Relaxed structures: Ta4WC5

Films of Ta4WC5 with (010) faces were cut to different thicknesses. Each has the bulk's composition, and bare surfaces. The in-plane lattice was held at the bulk's, and all atoms relaxed.

The (010) surface of Ta4WC5 (Immm), 4.4 Å film, relaxed in PBEsol (GPAW):
20
Lattice="15.6529 0 0 0 3.1271 0 0 0 15.2089" pbc="T T F"
C 7.826 0 6.393
C 1.52 0 6.529
C 4.671 0 6.462
C 10.982 0 6.462
C 14.133 0 6.529
Ta 6.247 1.564 6.526
Ta 9.406 1.564 6.526
Ta 3.081 1.564 6.607
Ta 12.572 1.564 6.607
W 0 1.564 6.73
W 7.826 0 8.479
Ta 4.746 0 8.602
Ta 10.907 0 8.602
Ta 1.58 0 8.683
Ta 14.073 0 8.683
C 3.156 1.564 8.747
C 6.306 1.564 8.68
C 9.347 1.564 8.68
C 12.497 1.564 8.747
C 0 1.564 8.816

The (010) surface of Ta4WC5 (Immm), 6.6 Å film, relaxed in PBEsol (GPAW):
30
Lattice="15.6529 0 0 0 3.1271 0 0 0 17.4179" pbc="T T F"
C 1.516 0 6.403
C 4.681 0 6.403
C 7.826 0 6.411
C 10.972 0 6.403
C 14.137 0 6.403
Ta 3.103 1.564 6.622
Ta 6.268 1.564 6.645
Ta 9.385 1.564 6.645
Ta 12.55 1.564 6.622
W 0 1.564 6.711
Ta 1.603 0 8.709
Ta 4.68 0 8.709
W 7.826 0 8.709
Ta 10.973 0 8.709
Ta 14.05 0 8.709
C 0 1.564 8.709
C 3.134 1.564 8.709
C 6.28 1.564 8.709
C 9.373 1.564 8.709
C 12.519 1.564 8.709
W 0 1.564 10.707
Ta 3.103 1.564 10.796
Ta 6.268 1.564 10.773
Ta 9.385 1.564 10.773
Ta 12.55 1.564 10.796
C 1.516 0 11.015
C 4.681 0 11.015
C 7.826 0 11.007
C 10.972 0 11.015
C 14.137 0 11.015

The (010) surface of Ta4WC5 (Immm), 8.8 Å film, relaxed in PBEsol (GPAW):
40
Lattice="15.6529 0 0 0 3.1271 0 0 0 19.6268" pbc="T T F"
C 1.508 0 6.435
C 4.671 0 6.429
C 10.982 0 6.429
C 14.145 0 6.435
C 7.826 0 6.465
Ta 3.077 1.564 6.614
Ta 6.254 1.564 6.606
Ta 9.399 1.564 6.606
Ta 12.576 1.564 6.614
W 0 1.564 6.724
C 6.278 1.564 8.631
C 9.375 1.564 8.631
C 0 1.564 8.701
C 3.125 1.564 8.666
C 12.528 1.564 8.666
Ta 1.569 0 8.796
Ta 4.677 0 8.76
W 7.826 0 8.769
Ta 10.976 0 8.76
Ta 14.084 0 8.796
Ta 6.257 1.564 10.831
Ta 9.395 1.564 10.831
C 7.826 0 10.926
W 0 1.564 10.858
Ta 3.149 1.564 10.867
Ta 12.504 1.564 10.867
C 1.548 0 10.996
C 4.701 0 10.961
C 10.952 0 10.961
C 14.104 0 10.996
W 7.826 0 12.903
Ta 1.573 0 13.021
Ta 4.749 0 13.013
Ta 10.904 0 13.013
Ta 14.08 0 13.021
C 0 1.564 13.162
C 3.155 1.564 13.197
C 6.319 1.564 13.192
C 9.334 1.564 13.192
C 12.497 1.564 13.197
